Relaxed structures: Cs3SbTe3

In Cs3SbTe3, a fraction x of the Sb atoms was replaced by Bi. Every composition used one cell of 14 atoms with 2 of these sites, and the atoms and the lattice relaxed.

Cs3SbTe3 (R3m), relaxed in HSE06 (VASP):
{"group": "R3m", "cell": {"a": 12.38, "c": 7.801}, "sites": [["Cs", "9b", 0.1924, 0.3847, 0.6674], ["Sb", "3a", 0, 0, 0.3558], ["Te", "9b", 0.2155, 0.431, 0.1692]]}

Cs6BiSbTe6 (R3m), relaxed in PBEsol (VASP):
{"group": "R3m", "cell": {"a": 11.984, "c": 15.468}, "sites": [["Bi", "3a", 0, 0, 0.1751], ["Cs", "9b", 0.0503, 0.5251, 0.6659], ["Cs", "9b", 0.0549, 0.5275, 0.1674], ["Sb", "3a", 0, 0, 0.6773], ["Te", "9b", 0.0816, 0.5408, 0.9188], ["Te", "9b", 0.0886, 0.5443, 0.4189]]}

Cs3BiTe3 (R3m), relaxed in HSE06 (VASP):
{"group": "R3m", "cell": {"a": 12.567, "c": 7.812}, "sites": [["Bi", "3a", 0, 0, 0.3539], ["Cs", "9b", 0.1877, 0.3753, 0.6663], ["Te", "9b", 0.2133, 0.4266, 0.171]]}

Cs3BiTe3 (R3m), relaxed in PBEsol (VASP):
{"group": "R3m", "cell": {"a": 12.03, "c": 7.752}, "sites": [["Bi", "3a", 0, 0, 0.3516], ["Cs", "9b", 0.1913, 0.3826, 0.6662], ["Te", "9b", 0.2077, 0.4155, 0.1718]]}

Cs3BiTe3 (R3m), relaxed in r2SCAN (VASP):
{"group": "R3m", "cell": {"a": 12.374, "c": 7.878}, "sites": [["Bi", "3a", 0, 0, 0.3536], ["Cs", "9b", 0.1906, 0.3811, 0.6664], ["Te", "9b", 0.2108, 0.4215, 0.171]]}
